Relaxed structures: Ga3Al2P2Sb3

Biaxial strain was applied to Ga3Al2P2Sb3 in the (0001) plane. Positive strain is tensile. Indices refer to the conventional cell of the ordered crystal (R3m). The atoms and the rest of the lattice relaxed, so that the only stress is the imposed one.

Ga3Al2P2Sb3 (R3m), relaxed in HSE06:
{"group": "R3m", "cell": {"a": 4.149, "c": 51.036}, "sites": [["Al", "3a", 0, 0, 0.1976], ["Al", "3a", 0, 0, 0.9955], ["Ga", "3a", 0, 0, 0.4003], ["Ga", "3a", 0, 0, 0.6025], ["Ga", "3a", 0, 0, 0.8045], ["P", "3a", 0, 0, 0.6491], ["P", "3a", 0, 0, 0.8511], ["Sb", "3a", 0, 0, 0.0478], ["Sb", "3a", 0, 0, 0.2498], ["Sb", "3a", 0, 0, 0.4519]]}

Ga3Al2P2Sb3 (R3m), relaxed in HISS:
{"group": "R3m", "cell": {"a": 4.127, "c": 50.756}, "sites": [["Al", "3a", 0, 0, 0.0045], ["Al", "3a", 0, 0, 0.8025], ["Ga", "3a", 0, 0, 0.1956], ["Ga", "3a", 0, 0, 0.3975], ["Ga", "3a", 0, 0, 0.5997], ["P", "3a", 0, 0, 0.149], ["P", "3a", 0, 0, 0.351], ["Sb", "3a", 0, 0, 0.548], ["Sb", "3a", 0, 0, 0.7501], ["Sb", "3a", 0, 0, 0.9521]]}

Ga3Al2P2Sb3 (R3m), -0.5% biaxial strain in the (0001) plane, relaxed in HSE06:
{"group": "R3m", "cell": {"a": 4.128, "c": 51.154}, "sites": [["Al", "3a", 0, 0, 0.1976], ["Al", "3a", 0, 0, 0.9955], ["Ga", "3a", 0, 0, 0.4004], ["Ga", "3a", 0, 0, 0.6026], ["Ga", "3a", 0, 0, 0.8046], ["P", "3a", 0, 0, 0.649], ["P", "3a", 0, 0, 0.8511], ["Sb", "3a", 0, 0, 0.0477], ["Sb", "3a", 0, 0, 0.2497], ["Sb", "3a", 0, 0, 0.4519]]}

Ga3Al2P2Sb3 (R3m), -0.5% biaxial strain in the (0001) plane, relaxed in PBEsol:
{"group": "R3m", "cell": {"a": 4.115, "c": 50.952}, "sites": [["Al", "3a", 0, 0, 0.1975], ["Al", "3a", 0, 0, 0.9954], ["Ga", "3a", 0, 0, 0.4004], ["Ga", "3a", 0, 0, 0.6026], ["Ga", "3a", 0, 0, 0.8046], ["P", "3a", 0, 0, 0.649], ["P", "3a", 0, 0, 0.8511], ["Sb", "3a", 0, 0, 0.0477], ["Sb", "3a", 0, 0, 0.2497], ["Sb", "3a", 0, 0, 0.4519]]}

Ga3Al2P2Sb3 (R3m), -0.5% biaxial strain in the (0001) plane, relaxed in r2SCAN:
{"group": "R3m", "cell": {"a": 4.127, "c": 51.113}, "sites": [["Al", "3a", 0, 0, 0.0045], ["Al", "3a", 0, 0, 0.8025], ["Ga", "3a", 0, 0, 0.1954], ["Ga", "3a", 0, 0, 0.3974], ["Ga", "3a", 0, 0, 0.5996], ["P", "3a", 0, 0, 0.149], ["P", "3a", 0, 0, 0.351], ["Sb", "3a", 0, 0, 0.5481], ["Sb", "3a", 0, 0, 0.7502], ["Sb", "3a", 0, 0, 0.9522]]}

Ga3Al2P2Sb3 (R3m), +0.5% biaxial strain in the (0001) plane, relaxed in HSE06:
{"group": "R3m", "cell": {"a": 4.17, "c": 50.921}, "sites": [["Al", "3a", 0, 0, 0.0046], ["Al", "3a", 0, 0, 0.8025], ["Ga", "3a", 0, 0, 0.1956], ["Ga", "3a", 0, 0, 0.3976], ["Ga", "3a", 0, 0, 0.5998], ["P", "3a", 0, 0, 0.1488], ["P", "3a", 0, 0, 0.3509], ["Sb", "3a", 0, 0, 0.548], ["Sb", "3a", 0, 0, 0.7501], ["Sb", "3a", 0, 0, 0.9521]]}

Ga3Al2P2Sb3 (R3m), +0.5% biaxial strain in the (0001) plane, relaxed in PBEsol:
{"group": "R3m", "cell": {"a": 4.156, "c": 50.701}, "sites": [["Al", "3a", 0, 0, 0.0047], ["Al", "3a", 0, 0, 0.8026], ["Ga", "3a", 0, 0, 0.1956], ["Ga", "3a", 0, 0, 0.3976], ["Ga", "3a", 0, 0, 0.5997], ["P", "3a", 0, 0, 0.1488], ["P", "3a", 0, 0, 0.3509], ["Sb", "3a", 0, 0, 0.548], ["Sb", "3a", 0, 0, 0.7501], ["Sb", "3a", 0, 0, 0.9521]]}

Ga3Al2P2Sb3 (R3m), +0.5% biaxial strain in the (0001) plane, relaxed in r2SCAN:
{"group": "R3m", "cell": {"a": 4.168, "c": 50.886}, "sites": [["Al", "3a", 0, 0, 0.1975], ["Al", "3a", 0, 0, 0.9954], ["Ga", "3a", 0, 0, 0.4003], ["Ga", "3a", 0, 0, 0.6024], ["Ga", "3a", 0, 0, 0.8044], ["P", "3a", 0, 0, 0.6491], ["P", "3a", 0, 0, 0.8511], ["Sb", "3a", 0, 0, 0.0479], ["Sb", "3a", 0, 0, 0.2499], ["Sb", "3a", 0, 0, 0.452]]}

Ga3Al2P2Sb3 (R3m), +1% biaxial strain in the (0001) plane, relaxed in HSE06:
{"group": "R3m", "cell": {"a": 4.19, "c": 50.809}, "sites": [["Al", "3a", 0, 0, 0.0046], ["Al", "3a", 0, 0, 0.8025], ["Ga", "3a", 0, 0, 0.1957], ["Ga", "3a", 0, 0, 0.3977], ["Ga", "3a", 0, 0, 0.5999], ["P", "3a", 0, 0, 0.1488], ["P", "3a", 0, 0, 0.3509], ["Sb", "3a", 0, 0, 0.5479], ["Sb", "3a", 0, 0, 0.75], ["Sb", "3a", 0, 0, 0.952]]}

Ga3Al2P2Sb3 (R3m), +1% biaxial strain in the (0001) plane, relaxed in PBEsol:
{"group": "R3m", "cell": {"a": 4.177, "c": 50.579}, "sites": [["Al", "3a", 0, 0, 0.1974], ["Al", "3a", 0, 0, 0.9953], ["Ga", "3a", 0, 0, 0.4002], ["Ga", "3a", 0, 0, 0.6024], ["Ga", "3a", 0, 0, 0.8043], ["P", "3a", 0, 0, 0.6492], ["P", "3a", 0, 0, 0.8512], ["Sb", "3a", 0, 0, 0.048], ["Sb", "3a", 0, 0, 0.25], ["Sb", "3a", 0, 0, 0.4521]]}

Ga3Al2P2Sb3 (R3m), +1% biaxial strain in the (0001) plane, relaxed in r2SCAN:
{"group": "R3m", "cell": {"a": 4.189, "c": 50.775}, "sites": [["Al", "3a", 0, 0, 0.1974], ["Al", "3a", 0, 0, 0.9954], ["Ga", "3a", 0, 0, 0.4002], ["Ga", "3a", 0, 0, 0.6023], ["Ga", "3a", 0, 0, 0.8043], ["P", "3a", 0, 0, 0.6491], ["P", "3a", 0, 0, 0.8511], ["Sb", "3a", 0, 0, 0.048], ["Sb", "3a", 0, 0, 0.25], ["Sb", "3a", 0, 0, 0.4521]]}

Ga3Al2P2Sb3 (R3m), +1% biaxial strain in the (0001) plane, relaxed in HISS:
{"group": "R3m", "cell": {"a": 4.168, "c": 50.533}, "sites": [["Al", "3a", 0, 0, 0.0045], ["Al", "3a", 0, 0, 0.8025], ["Ga", "3a", 0, 0, 0.1958], ["Ga", "3a", 0, 0, 0.3977], ["Ga", "3a", 0, 0, 0.5998], ["P", "3a", 0, 0, 0.149], ["P", "3a", 0, 0, 0.3509], ["Sb", "3a", 0, 0, 0.5479], ["Sb", "3a", 0, 0, 0.75], ["Sb", "3a", 0, 0, 0.9519]]}

Ga3Al2P2Sb3 (R3m), +1% biaxial strain in the (0001) plane, other dimensions held, relaxed in HSE06:
{"group": "R3m", "cell": {"a": 4.19, "c": 51.037}, "sites": [["Al", "3a", 0, 0, 0.0046], ["Al", "3a", 0, 0, 0.8025], ["Ga", "3a", 0, 0, 0.1956], ["Ga", "3a", 0, 0, 0.3976], ["Ga", "3a", 0, 0, 0.5998], ["P", "3a", 0, 0, 0.1489], ["P", "3a", 0, 0, 0.3509], ["Sb", "3a", 0, 0, 0.5479], ["Sb", "3a", 0, 0, 0.7501], ["Sb", "3a", 0, 0, 0.9521]]}

Ga3Al2P2Sb3 (R3m), +1% biaxial strain in the (0001) plane, other dimensions held, relaxed in PBEsol:
{"group": "R3m", "cell": {"a": 4.177, "c": 50.825}, "sites": [["Al", "3a", 0, 0, 0.1974], ["Al", "3a", 0, 0, 0.9953], ["Ga", "3a", 0, 0, 0.4002], ["Ga", "3a", 0, 0, 0.6024], ["Ga", "3a", 0, 0, 0.8044], ["P", "3a", 0, 0, 0.6491], ["P", "3a", 0, 0, 0.8512], ["Sb", "3a", 0, 0, 0.048], ["Sb", "3a", 0, 0, 0.25], ["Sb", "3a", 0, 0, 0.4521]]}

Ga3Al2P2Sb3 (R3m), +1% biaxial strain in the (0001) plane, other dimensions held, relaxed in r2SCAN:
{"group": "R3m", "cell": {"a": 4.189, "c": 50.999}, "sites": [["Al", "3a", 0, 0, 0.1975], ["Al", "3a", 0, 0, 0.9954], ["Ga", "3a", 0, 0, 0.4002], ["Ga", "3a", 0, 0, 0.6024], ["Ga", "3a", 0, 0, 0.8043], ["P", "3a", 0, 0, 0.6491], ["P", "3a", 0, 0, 0.8511], ["Sb", "3a", 0, 0, 0.048], ["Sb", "3a", 0, 0, 0.25], ["Sb", "3a", 0, 0, 0.4521]]}
